CaCu2In (Fm-3m)

This crystal was modelled from CaAu2In (Fm-3m) by replacing Au by Cu.

Our DFT code relaxed the cell in r2SCAN, with our DFT code's soft PAW datasets, plane waves to 500 eV, Gaussian smearing of 0.1 eV. A copy was also relaxed with PBEsol (our DFT code).

Computing times, on virtual CPUs of a shared AMD EPYC server
Method | k-points | One run
r2SCAN (our DFT code) | 9×9×9 | 24 s on 1 CPU
PBEsol (our DFT code) | 9×9×9 | 10 s on 1 CPU
rSCAN (GPAW) | 9×9×9 | not given
r2SCAN-L (VASP) | 9×9×9 | not given
HSE06 (our DFT code) | 7×7×7 | 47 s on 2 CPUs
HISS+SOC (our DFT code) | 7×7×7 | 61 s on 8 CPUs
RPA@r2SCAN (VASP) | n/a | not given
One run is the wall time to compute the 4-atom cell from scratch, at fixed geometry with those k-points, plus any analysis of its bands, orbitals and charges, which differs between methods. The RPA's time for a cell covers about twenty starts of its program, on the primitive cell and several k-meshes, which count as one run.

A machine-learned potential finds that this structure, once disturbed, distorts and gains at least 55 meV per atom. The plasma energy is the unscreened one, from the bands' slopes on the Fermi surface, which was sampled on a fine grid of its own, and not on the k-mesh. It is not the plasmon's energy, which is shifted by transitions between bands. Among metals that have been measured, Drude fits to optical data mostly come within 10% of such values for simple and noble metals. They are up to about 40% lower for transition metals and their compounds, and lower still for strongly correlated ones. The product ρλ of resistivity and mean free path follows from the Fermi surface alone, which was sampled on a fine grid of its own, and not on the k-mesh. It assumes one mean free path λ for all electrons, and gives neither ρ nor λ by itself. The smaller it is, the less resistivity a thin film's or wire's surfaces add. As a guide to real films it is rough: among metals that have been measured, fits to resistivity against thickness match it for some, and are larger for most, at times tenfold.

The crystal is cubic (Fm-3m). Its primitive cell in JSON:
{"lattice_angstrom": [[0.0, 3.3198, 3.3198], [3.3198, 0.0, 3.3198], [3.3198, 3.3198, 0.0]], "species": ["Ca", "In", "Cu", "Cu"], "fractional": [[0.0, 0.0, 0.0], [0.5, 0.5, 0.5], [0.25, 0.25, 0.25], [0.75, 0.75, 0.75]]}

Property | Method and value
Formation energy (eV/atom) | r2SCAN gives −0.142, PBEsol gives −0.129
Volume per atom (Å³) | r2SCAN gives 18.29, PBEsol gives 17.81
Drude plasma energy (mean over directions), in eV | r2SCAN gives 6.45, PBEsol gives 6.41
Resistivity times mean free path, ρλ (mean over directions), in 10⁻¹⁶ Ω m² | r2SCAN gives 10.4, PBEsol gives 9.9

It has no band gap in r2SCAN. It has none in HSE06 or HISS+SOC either.

At 0 K, PBEsol finds no imaginary vibration at the zone centre, though the machine-learned potential PET-OMAD-S finds a vibration that is very soft or unstable. The RPA's numerical error is about 5 meV per atom in a crystal with a clear gap and 15 in one without, or at times three times that, so it doesn't resolve smaller differences. In RPA@r2SCAN (VASP), at the r2SCAN geometry, this crystal's formation energy from the elements is −0.141 eV/atom.